Relaxed structures: Zr3VIn2C2

In Zr3VIn2C2, every V atom was replaced by Ti, Cr, Nb or Ta. Each began in the structure of Zr3VIn2C2, and the atoms and the lattice relaxed within its symmetry.

Zr3VIn2C2 (P3m1), relaxed in PBEsol (our DFT code):
{"group": "P3m1", "cell": {"a": 3.26, "c": 14.501}, "sites": [["C", "1c", "2/3", "1/3", 0.4343], ["C", "1c", "2/3", "1/3", 0.9139], ["In", "1a", 0, 0, 0.6945], ["In", "1b", "1/3", "2/3", 0.1744], ["V", "1b", "1/3", "2/3", 0.8498], ["Zr", "1a", 0, 0, 0.0003], ["Zr", "1a", 0, 0, 0.3485], ["Zr", "1b", "1/3", "2/3", 0.5208]]}

Zr3VIn2C2 (P3m1), relaxed in vdW-DF3-opt1 (Quantum ESPRESSO):
{"group": "P3m1", "cell": {"a": 3.272, "c": 14.496}, "sites": [["C", "1c", "2/3", "1/3", 0.4343], ["C", "1c", "2/3", "1/3", 0.9137], ["In", "1a", 0, 0, 0.6946], ["In", "1b", "1/3", "2/3", 0.1744], ["V", "1b", "1/3", "2/3", 0.8496], ["Zr", "1a", 0, 0, 0.0005], ["Zr", "1a", 0, 0, 0.3482], ["Zr", "1b", "1/3", "2/3", 0.5212]]}

Zr3VIn2C2 (P3m1), relaxed in r2SCAN+rVV10 (our DFT code):
{"group": "P3m1", "cell": {"a": 3.281, "c": 14.561}, "sites": [["C", "1c", "2/3", "1/3", 0.4342], ["C", "1c", "2/3", "1/3", 0.9138], ["In", "1a", 0, 0, 0.6946], ["In", "1b", "1/3", "2/3", 0.1744], ["V", "1b", "1/3", "2/3", 0.8497], ["Zr", "1a", 0, 0, 0.0005], ["Zr", "1a", 0, 0, 0.3483], ["Zr", "1b", "1/3", "2/3", 0.5211]]}

Zr3VIn2C2 (P3m1), relaxed in HSE06 (our DFT code):
{"group": "P3m1", "cell": {"a": 3.276, "c": 14.575}, "sites": [["C", "1c", "2/3", "1/3", 0.4343], ["C", "1c", "2/3", "1/3", 0.9137], ["In", "1a", 0, 0, 0.6954], ["In", "1b", "1/3", "2/3", 0.1741], ["V", "1b", "1/3", "2/3", 0.8505], ["Zr", "1a", 0, 0, 0.349], ["Zr", "1a", 0, 0, 0.999], ["Zr", "1b", "1/3", "2/3", 0.5205]]}

Zr3TiIn2C2 (P3m1), relaxed in PBEsol (our DFT code):
{"group": "P3m1", "cell": {"a": 3.279, "c": 14.715}, "sites": [["C", "1c", "2/3", "1/3", 0.4325], ["C", "1c", "2/3", "1/3", 0.9192], ["In", "1a", 0, 0, 0.6886], ["In", "1b", "1/3", "2/3", 0.1766], ["Ti", "1b", "1/3", "2/3", 0.8488], ["Zr", "1a", 0, 0, 0.0055], ["Zr", "1a", 0, 0, 0.3481], ["Zr", "1b", "1/3", "2/3", 0.5172]]}

Zr3TiIn2C2 (P3m1), relaxed in r2SCAN+rVV10 (our DFT code):
{"group": "P3m1", "cell": {"a": 3.3, "c": 14.771}, "sites": [["C", "1c", "2/3", "1/3", 0.4324], ["C", "1c", "2/3", "1/3", 0.9191], ["In", "1a", 0, 0, 0.6887], ["In", "1b", "1/3", "2/3", 0.1766], ["Ti", "1b", "1/3", "2/3", 0.8487], ["Zr", "1a", 0, 0, 0.0059], ["Zr", "1a", 0, 0, 0.3478], ["Zr", "1b", "1/3", "2/3", 0.5174]]}

Zr3CrIn2C2 (P3m1), spin-polarized, relaxed in PBEsol (our DFT code):
{"group": "P3m1", "cell": {"a": 3.265, "c": 14.368}, "sites": [["C", "1c", "2/3", "1/3", 0.4353], ["C", "1c", "2/3", "1/3", 0.9084], ["Cr", "1b", "1/3", "2/3", 0.8517], ["In", "1a", 0, 0, 0.6981], ["In", "1b", "1/3", "2/3", 0.1734], ["Zr", "1a", 0, 0, 0.3488], ["Zr", "1a", 0, 0, 0.9981], ["Zr", "1b", "1/3", "2/3", 0.5227]]}

Zr3CrIn2C2 (P3m1), spin-polarized, relaxed in r2SCAN+rVV10 (our DFT code):
{"group": "P3m1", "cell": {"a": 3.29, "c": 14.535}, "sites": [["C", "1c", "2/3", "1/3", 0.4342], ["C", "1c", "2/3", "1/3", 0.911], ["Cr", "1b", "1/3", "2/3", 0.8515], ["In", "1a", 0, 0, 0.6954], ["In", "1b", "1/3", "2/3", 0.1743], ["Zr", "1a", 0, 0, 0.0008], ["Zr", "1a", 0, 0, 0.3483], ["Zr", "1b", "1/3", "2/3", 0.5211]]}

Zr3NbIn2C2 (P3m1), relaxed in PBEsol (our DFT code):
{"group": "P3m1", "cell": {"a": 3.284, "c": 14.765}, "sites": [["C", "1c", "2/3", "1/3", 0.4318], ["C", "1c", "2/3", "1/3", 0.9229], ["In", "1a", 0, 0, 0.6853], ["In", "1b", "1/3", "2/3", 0.1779], ["Nb", "1b", "1/3", "2/3", 0.8464], ["Zr", "1a", 0, 0, 0.0079], ["Zr", "1a", 0, 0, 0.3479], ["Zr", "1b", "1/3", "2/3", 0.5163]]}

Zr3NbIn2C2 (P3m1), relaxed in r2SCAN+rVV10 (our DFT code):
{"group": "P3m1", "cell": {"a": 3.305, "c": 14.827}, "sites": [["C", "1c", "2/3", "1/3", 0.4317], ["C", "1c", "2/3", "1/3", 0.9229], ["In", "1a", 0, 0, 0.6855], ["In", "1b", "1/3", "2/3", 0.1779], ["Nb", "1b", "1/3", "2/3", 0.8461], ["Zr", "1a", 0, 0, 0.0083], ["Zr", "1a", 0, 0, 0.3476], ["Zr", "1b", "1/3", "2/3", 0.5166]]}

Zr3TaIn2C2 (P3m1), relaxed in PBEsol (our DFT code):
{"group": "P3m1", "cell": {"a": 3.278, "c": 14.749}, "sites": [["C", "1c", "2/3", "1/3", 0.4322], ["C", "1c", "2/3", "1/3", 0.9217], ["In", "1a", 0, 0, 0.6855], ["In", "1b", "1/3", "2/3", 0.1779], ["Ta", "1b", "1/3", "2/3", 0.8463], ["Zr", "1a", 0, 0, 0.0081], ["Zr", "1a", 0, 0, 0.348], ["Zr", "1b", "1/3", "2/3", 0.5169]]}

Zr3TaIn2C2 (P3m1), relaxed in vdW-DF3-opt1 (Quantum ESPRESSO):
{"group": "P3m1", "cell": {"a": 3.291, "c": 14.738}, "sites": [["C", "1c", "2/3", "1/3", 0.4321], ["C", "1c", "2/3", "1/3", 0.9217], ["In", "1a", 0, 0, 0.6855], ["In", "1b", "1/3", "2/3", 0.1778], ["Ta", "1b", "1/3", "2/3", 0.8462], ["Zr", "1a", 0, 0, 0.0083], ["Zr", "1a", 0, 0, 0.3477], ["Zr", "1b", "1/3", "2/3", 0.5172]]}

Zr3TaIn2C2 (P3m1), relaxed in r2SCAN+rVV10 (our DFT code):
{"group": "P3m1", "cell": {"a": 3.298, "c": 14.801}, "sites": [["C", "1c", "2/3", "1/3", 0.4322], ["C", "1c", "2/3", "1/3", 0.9212], ["In", "1a", 0, 0, 0.6859], ["In", "1b", "1/3", "2/3", 0.1778], ["Ta", "1b", "1/3", "2/3", 0.8461], ["Zr", "1a", 0, 0, 0.0083], ["Zr", "1a", 0, 0, 0.3478], ["Zr", "1b", "1/3", "2/3", 0.5173]]}

Zr3TaIn2C2 (P3m1), relaxed in HSE06 (our DFT code):
{"group": "P3m1", "cell": {"a": 3.297, "c": 14.816}, "sites": [["C", "1c", "2/3", "1/3", 0.4319], ["C", "1c", "2/3", "1/3", 0.922], ["In", "1a", 0, 0, 0.6859], ["In", "1b", "1/3", "2/3", 0.1776], ["Ta", "1b", "1/3", "2/3", 0.8469], ["Zr", "1a", 0, 0, 0.0075], ["Zr", "1a", 0, 0, 0.3483], ["Zr", "1b", "1/3", "2/3", 0.5164]]}
